Relaxed structures: AgIn2

In AgIn2, every Ag atom was replaced by Pd or Au. Each began in the structure of AgIn2, and the atoms and the lattice relaxed within its symmetry.

AgIn2 (I4/mcm), relaxed in r2SCAN (our DFT code):
{"group": "I4/mcm", "cell": {"a": 6.895, "c": 5.657}, "sites": [["Ag", "4a", 0, 0, 0.25], ["In", "8h", 0.1548, 0.3452, 0.5]]}

AgIn2 (I4/mcm), relaxed in HSE06 (our DFT code):
{"group": "I4/mcm", "cell": {"a": 6.959, "c": 5.619}, "sites": [["Ag", "4a", 0, 0, 0.25], ["In", "8h", 0.1552, 0.3448, 0]]}

AgIn2 (I4/mcm), relaxed in HSE12s (our DFT code):
{"group": "I4/mcm", "cell": {"a": 6.971, "c": 5.622}, "sites": [["Ag", "4a", 0, 0, 0.25], ["In", "8h", 0.1553, 0.3447, 0]]}

PdIn2 (I4/mcm), relaxed in TM (VASP):
{"group": "I4/mcm", "cell": {"a": 6.538, "c": 5.611}, "sites": [["In", "8h", 0.1654, 0.3346, 0.5], ["Pd", "4a", 0, 0, 0.25]]}

PdIn2 (I4/mcm), relaxed in HSE12s (our DFT code):
{"group": "I4/mcm", "cell": {"a": 6.531, "c": 5.797}, "sites": [["In", "8h", 0.1696, 0.3304, 0.5], ["Pd", "4a", 0, 0, 0.25]]}

AuIn2 (I4/mcm), relaxed in r2SCAN (our DFT code):
{"group": "I4/mcm", "cell": {"a": 6.832, "c": 5.707}, "sites": [["Au", "4a", 0, 0, 0.25], ["In", "8h", 0.1536, 0.3464, 0.5]]}

AuIn2 (I4/mcm), relaxed in PBEsol (our DFT code):
{"group": "I4/mcm", "cell": {"a": 6.79, "c": 5.637}, "sites": [["Au", "4a", 0, 0, 0.25], ["In", "8h", 0.1534, 0.3466, 0.5]]}

AuIn2 (I4/mcm), relaxed in TM (VASP):
{"group": "I4/mcm", "cell": {"a": 6.78, "c": 5.617}, "sites": [["Au", "4a", 0, 0, 0.25], ["In", "8h", 0.1537, 0.3463, 0.5]]}

AuIn2 (I4/mcm), relaxed in HSE06 (our DFT code):
{"group": "I4/mcm", "cell": {"a": 6.802, "c": 5.775}, "sites": [["Au", "4a", 0, 0, 0.25], ["In", "8h", 0.1536, 0.3464, 0.5]]}

AuIn2 (I4/mcm), relaxed in HSE12s (our DFT code):
{"group": "I4/mcm", "cell": {"a": 6.803, "c": 5.774}, "sites": [["Au", "4a", 0, 0, 0.25], ["In", "8h", 0.1537, 0.3463, 0.5]]}
